Trigonal LiBiF4 from first principles

This crystal was derived from NaSbF4 (R-3m; itself made from CaF2 by substitution) by replacing Sb by Bi, then replacing Na by Li.

How was it computed?
VASP relaxed the cell in LDA, with PBE PAW potentials (Li_sv, F, Bi_d), a 520 eV cutoff, Gaussian smearing of 0.02 eV. That geometry also served for the hybrid HSE06@PBE (GPAW). A copy was also relaxed with the machine-learned potential PET-MAD-S 1.6+D3(BJ).

Computing times, on virtual CPUs of a shared server
Method | k-points | One run
LDA (VASP) | 7×7×7 | not given
r2SCAN+D3(BJ) (GPAW) | 7×7×7 | 2.3 min on 4 CPUs
HSE06@PBE (GPAW) | 4×4×4 | 2.1 min on 2 CPUs
PET-MAD-S 1.6+D3(BJ) | n/a | under 1 s on 1 CPU
One run is the wall time to compute the 6-atom cell from scratch, at fixed geometry with those k-points, plus any analysis of its bands, orbitals and charges, which differs between methods.

A machine-learned potential finds that this structure, once disturbed, distorts and gains at least 86 meV per atom. Spin-orbit coupling is left out of the properties listed below, though the crystal holds Bi.

What does the calculation predict?
Property | Method and value
Band gap (eV) | LDA gives 4.16, HSE06@PBE gives 5.83
Formation energy (eV/atom) | LDA gives −2.670, PET-MAD-S 1.6+D3(BJ) gives −2.676
Volume per atom (Å³) | LDA gives 12.75, PET-MAD-S 1.6+D3(BJ) gives 13.41
Bulk modulus (GPa) | LDA gives 58, PET-MAD-S 1.6+D3(BJ) gives 52

In LDA the gap is nearly direct; the valence edge is mainly F p; the conduction edge is mainly Bi p.

What is known of its stability?
At 0 K, LDA finds it unstable, with imaginary vibration at the zone centre (down to 214i cm⁻¹).

Where are the atoms?
{"space_group": "R-3m (No. 166, hexagonal axes)", "abc_angstrom": [3.999, 3.999, 16.57], "angles": [90, 90, 120], "sites": [["F", "6c", 0, 0, 0.1275], ["F", "6c", 0, 0, 0.3681], ["Li", "3a", 0, 0, 0], ["Bi", "3b", 0, 0, 0.5]]}